Computed properties of Ni8SiGe7 (Pm)

The starting structure is that of NiGe (Pnma), with 1/8 of the Ge replaced by Si in one ordered arrangement.

The geometry is from PBEsol (GPAW, 600 eV cutoff) under symmetry constraints. Values from the machine-learned potential SevenNet-0 follow a separate relaxation.

Computing times, on virtual CPUs of a shared server
Method | k-points | One run
PBEsol (GPAW) | 6×10×3 | 8.9 min on 8 CPUs
SevenNet-0 | n/a | under 1 s on 1 CPU
One run is the wall time to compute the 16-atom cell from scratch, at fixed geometry with those k-points, plus any analysis of its bands, orbitals and charges, which differs between methods.

The density of states is a broadened average over interpolated bands, and can be 20% or more from the value at the Fermi level itself. The properties listed below are for a state with no moment on Ni. The k-mesh alone can make changes of about 3% in the density of states, so its trend here is hardly resolved. A review of the runs doubts the density of states, as the average over energy may be far from the value at the Fermi level itself, and can even change the other way.

The crystal is monoclinic (Pm). Its primitive cell in extended XYZ format, in Å:
16
Lattice="0 5.3193 0.0002 3.4152 0 0 0 0.0093 -11.4203" pbc="T T T"
Si 1.708 1.679 -5.22
Ni 0 2.664 -3.975
Ni 1.708 2.621 -1.8
Ni 0 0.105 -4.667
Ni 1.708 5.274 -1.083
Ni 0 2.7 -9.63
Ni 1.708 2.616 -7.45
Ni 0 0.038 -10.336
Ni 1.708 5.318 -6.741
Ge 0 3.655 -0.506
Ge 0 0.994 -2.364
Ge 1.708 4.321 -3.393
Ge 0 3.66 -6.187
Ge 1.708 1.66 -10.92
Ge 0 1.003 -8.046
Ge 1.708 4.319 -9.042

At 0 K, SevenNet-0 finds no imaginary vibration in a supercell of 64 atoms.

Property | Method and value
Formation energy (eV/atom) | PBEsol gives −0.401, SevenNet-0 gives −0.330
Volume per atom (Å³) | PBEsol gives 12.97, SevenNet-0 gives 13.45
Bulk modulus (GPa) | SevenNet-0 gives 136
Density of states within 0.4 eV of E_F (states/eV per atom) | PBEsol gives 0.30

It has no band gap in PBEsol.